Computed properties of Y5ScSe3S3 (Cm)

Y5ScSe3S3 was modelled from Sc2SeS (R3m) by replacing 83.3% of the Sc by Y in an ordered pattern.

How was it computed?
The geometry is from r2SCAN (500 eV cutoff) under symmetry constraints. Values from the hybrid HSE06 and PBEsol follow a separate relaxation.

Computing times, on virtual CPUs of a shared Intel Xeon server
Method | k-points | One run
r2SCAN | 6×6×5 | 2.9 min on 2 CPUs
PBEsol | 6×6×5 | 3.4 min on 1 CPU
r2SCAN+rVV10 | 6×6×5 | 1.9 min on 2 CPUs
HSE06 | 6×6×5 | 3.1 min on 8 CPUs
One run is the wall time to compute the 12-atom cell from scratch, at fixed geometry with those k-points, plus any analysis of its bands, orbitals and charges, which differs between methods.

The formation energy's elemental references include the S8 molecule. HSE06 tends to make a metal's bands too wide and its moments too large, so a GGA is often nearer to measurement. The density of states is a broadened average over interpolated bands, and can be 20% or more from the value at the Fermi level itself.

What does the calculation predict?
Property | r2SCAN | HSE06 | PBEsol
Formation energy (eV/atom) | −2.135 | −2.075 | −1.987
Volume per atom (Å³) | 22.15 | 21.89 | 21.30
Bulk modulus (GPa) | n/a | n/a | 93
Density of states within 0.4 eV of E_F (states/eV per atom) | 0.25 | 0.18 | 0.27

It has no band gap in r2SCAN, and the states at the Fermi level are mainly Y d. It has none in HSE06 either.

What is known of its stability?
At 0 K, r2SCAN finds no imaginary vibration at the zone centre. Its r2SCAN energy of mixing from Sc2SeS and Y2SeS in the R3m structure is +18 meV/atom.

Where are the atoms?
The crystal is monoclinic (Cm). Its primitive cell in POSCAR format:
Y5ScSe3S3
1.0
-5.8086 3.3539 -0.0006
5.8084 3.3535 0.0012
-1.9372 -1.1185 -6.8233
S Y Sc Se
3 5 1 3
Direct
0.3392 0.2665 0.7801
0.6667 0.9193 0.7798
0.9942 0.594 0.7801
0.0027 0.0032 0.001
0.3306 0.6671 0.001
0.6667 0.3304 0.9994
0.9994 0.1841 0.5533
0.3339 0.8513 0.5533
0.6667 0.5204 0.5622
0.3396 0.099 0.2779
0.6667 0.7523 0.2754
0.9938 0.4262 0.2779